Relaxed structures: Si2CGe

Films of Si2CGe with (11-20) faces were cut to different thicknesses. Each has the bulk's composition, and bare surfaces. Indices refer to the conventional cell of the ordered crystal (P3m1). The in-plane lattice was held at the bulk's, and all atoms relaxed.

Si2CGe (P3m1), relaxed in PBE (GPAW):
{"group": "P3m1", "cell": {"a": 3.533, "c": 5.972}, "sites": [["C", "1a", 0, 0, 0.9259], ["Ge", "1c", "2/3", "1/3", 0.0316], ["Si", "1a", 0, 0, 0.6039], ["Si", "1c", "2/3", "1/3", 0.4385]]}

The (11-20) surface of Si2CGe (P3m1), 3.5 Å film, relaxed in PBE (GPAW):
8
Lattice="5.9722 0 0 0 6.1198 0 0 0 14.7656" pbc="T T F"
Si 3.425 0.764 6.022
Ge 5.544 0.765 7.086
C 0.592 2.296 7.38
Si 2.383 2.295 7.381
C 0.592 5.355 7.386
Si 2.383 5.355 7.384
Ge 5.544 3.825 7.679
Si 3.425 3.824 8.743

The (11-20) surface of Si2CGe (P3m1), 5.3 Å film, relaxed in PBE (GPAW):
12
Lattice="5.9722 0 0 0 6.1198 0 0 0 16.5312" pbc="T T F"
Si 3.314 1.262 6.044
Si 2.364 5.331 6.675
C 0.575 5.189 6.753
Ge 5.553 0.732 6.88
Si 2.412 1.751 8.266
C 0.51 2.002 8.266
Si 3.421 3.935 8.266
Ge 5.882 4.003 8.266
Ge 5.553 0.732 9.651
C 0.575 5.189 9.778
Si 2.364 5.331 9.857
Si 3.314 1.262 10.487

The (11-20) surface of Si2CGe (P3m1), 7.1 Å film, relaxed in PBE (GPAW):
16
Lattice="5.9722 0 0 0 6.1198 0 0 0 18.2969" pbc="T T F"
Si 3.325 1.188 5.864
Si 2.377 5.412 6.817
Ge 5.482 0.775 6.955
C 0.585 5.29 6.982
Si 2.409 1.841 8.017
C 0.492 2.015 8.194
Si 3.373 3.958 8.327
Ge 5.846 4 8.313
Si 3.373 0.898 9.97
Ge 5.846 0.94 9.984
C 0.492 5.075 10.103
Si 2.409 4.901 10.28
C 0.585 2.23 11.315
Ge 5.482 3.835 11.341
Si 2.377 2.352 11.479
Si 3.325 4.248 12.433
